Relaxed structures: LaCoAl5

Hydrostatic pressure was applied to LaCoAl5. The atoms and the lattice relaxed at each pressure.

LaCoAl5 (P4/mmm), relaxed in r2SCAN+rVV10 (VASP):
{"group": "P4/mmm", "cell": {"a": 4.266, "c": 7.036}, "sites": [["Al", "1c", 0.5, 0.5, 0], ["Al", "4i", 0, 0.5, 0.3182], ["Co", "1b", 0, 0, 0.5], ["La", "1a", 0, 0, 0]]}

LaCoAl5 (P4/mmm), relaxed in optB88-vdW (CP2K):
{"group": "P4/mmm", "cell": {"a": 4.314, "c": 7.133}, "sites": [["Al", "1c", 0.5, 0.5, 0], ["Al", "4i", 0, 0.5, 0.3197], ["Co", "1b", 0, 0, 0.5], ["La", "1a", 0, 0, 0]]}

LaCoAl5 (P4/mmm), at 1.5 GPa, relaxed in r2SCAN (our DFT code):
{"group": "P4/mmm", "cell": {"a": 4.256, "c": 7.015}, "sites": [["Al", "1c", 0.5, 0.5, 0], ["Al", "4i", 0, 0.5, 0.318], ["Co", "1b", 0, 0, 0.5], ["La", "1a", 0, 0, 0]]}

LaCoAl5 (P4/mmm), at 1.5 GPa, relaxed in PBEsol (our DFT code):
{"group": "P4/mmm", "cell": {"a": 4.232, "c": 6.983}, "sites": [["Al", "1c", 0.5, 0.5, 0], ["Al", "4i", 0, 0.5, 0.3166], ["Co", "1b", 0, 0, 0.5], ["La", "1a", 0, 0, 0]]}

LaCoAl5 (P4/mmm), at 1.5 GPa, relaxed in AM05 (VASP):
{"group": "P4/mmm", "cell": {"a": 4.227, "c": 6.976}, "sites": [["Al", "1c", 0.5, 0.5, 0], ["Al", "4i", 0, 0.5, 0.3162], ["Co", "1b", 0, 0, 0.5], ["La", "1a", 0, 0, 0]]}

LaCoAl5 (P4/mmm), at 1.5 GPa, relaxed in r2SCAN+rVV10 (VASP):
{"group": "P4/mmm", "cell": {"a": 4.243, "c": 6.999}, "sites": [["Al", "1c", 0.5, 0.5, 0], ["Al", "4i", 0, 0.5, 0.3177], ["Co", "1b", 0, 0, 0.5], ["La", "1a", 0, 0, 0]]}

LaCoAl5 (P4/mmm), at 1.5 GPa, relaxed in HSE06 (our DFT code):
{"group": "P4/mmm", "cell": {"a": 4.235, "c": 7.036}, "sites": [["Al", "1c", 0.5, 0.5, 0], ["Al", "4i", 0, 0.5, 0.3192], ["Co", "1b", 0, 0, 0.5], ["La", "1a", 0, 0, 0]]}

LaCoAl5 (P4/mmm), at 3 GPa, relaxed in r2SCAN (our DFT code):
{"group": "P4/mmm", "cell": {"a": 4.234, "c": 6.98}, "sites": [["Al", "1c", 0.5, 0.5, 0], ["Al", "4i", 0, 0.5, 0.3176], ["Co", "1b", 0, 0, 0.5], ["La", "1a", 0, 0, 0]]}

LaCoAl5 (P4/mmm), at 3 GPa, relaxed in PBEsol (our DFT code):
{"group": "P4/mmm", "cell": {"a": 4.21, "c": 6.949}, "sites": [["Al", "1c", 0.5, 0.5, 0], ["Al", "4i", 0, 0.5, 0.3162], ["Co", "1b", 0, 0, 0.5], ["La", "1a", 0, 0, 0]]}

LaCoAl5 (P4/mmm), at 3 GPa, relaxed in AM05 (VASP):
{"group": "P4/mmm", "cell": {"a": 4.206, "c": 6.942}, "sites": [["Al", "1c", 0.5, 0.5, 0], ["Al", "4i", 0, 0.5, 0.3158], ["Co", "1b", 0, 0, 0.5], ["La", "1a", 0, 0, 0]]}

LaCoAl5 (P4/mmm), at 3 GPa, relaxed in r2SCAN+rVV10 (VASP):
{"group": "P4/mmm", "cell": {"a": 4.222, "c": 6.964}, "sites": [["Al", "1c", 0.5, 0.5, 0], ["Al", "4i", 0, 0.5, 0.3173], ["Co", "1b", 0, 0, 0.5], ["La", "1a", 0, 0, 0]]}

LaCoAl5 (P4/mmm), at 3 GPa, relaxed in HSE06 (our DFT code):
{"group": "P4/mmm", "cell": {"a": 4.214, "c": 7.001}, "sites": [["Al", "1c", 0.5, 0.5, 0], ["Al", "4i", 0, 0.5, 0.3188], ["Co", "1b", 0, 0, 0.5], ["La", "1a", 0, 0, 0]]}

LaCoAl5 (P4/mmm), at 4.5 GPa, relaxed in r2SCAN (our DFT code):
{"group": "P4/mmm", "cell": {"a": 4.213, "c": 6.947}, "sites": [["Al", "1c", 0.5, 0.5, 0], ["Al", "4i", 0, 0.5, 0.3171], ["Co", "1b", 0, 0, 0.5], ["La", "1a", 0, 0, 0]]}

LaCoAl5 (P4/mmm), at 4.5 GPa, relaxed in PBEsol (our DFT code):
{"group": "P4/mmm", "cell": {"a": 4.19, "c": 6.917}, "sites": [["Al", "1c", 0.5, 0.5, 0], ["Al", "4i", 0, 0.5, 0.3158], ["Co", "1b", 0, 0, 0.5], ["La", "1a", 0, 0, 0]]}

LaCoAl5 (P4/mmm), at 4.5 GPa, relaxed in AM05 (VASP):
{"group": "P4/mmm", "cell": {"a": 4.186, "c": 6.91}, "sites": [["Al", "1c", 0.5, 0.5, 0], ["Al", "4i", 0, 0.5, 0.3154], ["Co", "1b", 0, 0, 0.5], ["La", "1a", 0, 0, 0]]}

LaCoAl5 (P4/mmm), at 4.5 GPa, relaxed in r2SCAN+rVV10 (VASP):
{"group": "P4/mmm", "cell": {"a": 4.201, "c": 6.932}, "sites": [["Al", "1c", 0.5, 0.5, 0], ["Al", "4i", 0, 0.5, 0.3169], ["Co", "1b", 0, 0, 0.5], ["La", "1a", 0, 0, 0]]}

LaCoAl5 (P4/mmm), at 4.5 GPa, relaxed in HSE06 (our DFT code):
{"group": "P4/mmm", "cell": {"a": 4.194, "c": 6.969}, "sites": [["Al", "1c", 0.5, 0.5, 0], ["Al", "4i", 0, 0.5, 0.3184], ["Co", "1b", 0, 0, 0.5], ["La", "1a", 0, 0, 0]]}

LaCoAl5 (P4/mmm), at 6 GPa, relaxed in r2SCAN (our DFT code):
{"group": "P4/mmm", "cell": {"a": 4.193, "c": 6.916}, "sites": [["Al", "1c", 0.5, 0.5, 0], ["Al", "4i", 0, 0.5, 0.3168], ["Co", "1b", 0, 0, 0.5], ["La", "1a", 0, 0, 0]]}

LaCoAl5 (P4/mmm), at 6 GPa, relaxed in PBEsol (our DFT code):
{"group": "P4/mmm", "cell": {"a": 4.171, "c": 6.887}, "sites": [["Al", "1c", 0.5, 0.5, 0], ["Al", "4i", 0, 0.5, 0.3155], ["Co", "1b", 0, 0, 0.5], ["La", "1a", 0, 0, 0]]}

LaCoAl5 (P4/mmm), at 6 GPa, relaxed in AM05 (VASP):
{"group": "P4/mmm", "cell": {"a": 4.167, "c": 6.881}, "sites": [["Al", "1c", 0.5, 0.5, 0], ["Al", "4i", 0, 0.5, 0.3151], ["Co", "1b", 0, 0, 0.5], ["La", "1a", 0, 0, 0]]}

LaCoAl5 (P4/mmm), at 6 GPa, relaxed in r2SCAN+rVV10 (VASP):
{"group": "P4/mmm", "cell": {"a": 4.182, "c": 6.902}, "sites": [["Al", "1c", 0.5, 0.5, 0], ["Al", "4i", 0, 0.5, 0.3166], ["Co", "1b", 0, 0, 0.5], ["La", "1a", 0, 0, 0]]}

LaCoAl5 (P4/mmm), at 6 GPa, relaxed in HSE06 (our DFT code):
{"group": "P4/mmm", "cell": {"a": 4.175, "c": 6.939}, "sites": [["Al", "1c", 0.5, 0.5, 0], ["Al", "4i", 0, 0.5, 0.3181], ["Co", "1b", 0, 0, 0.5], ["La", "1a", 0, 0, 0]]}

LaCoAl5 (P4/mmm), at 6 GPa, relaxed in optB88-vdW (CP2K):
{"group": "P4/mmm", "cell": {"a": 4.218, "c": 6.976}, "sites": [["Al", "1c", 0.5, 0.5, 0], ["Al", "4i", 0, 0.5, 0.3178], ["Co", "1b", 0, 0, 0.5], ["La", "1a", 0, 0, 0]]}
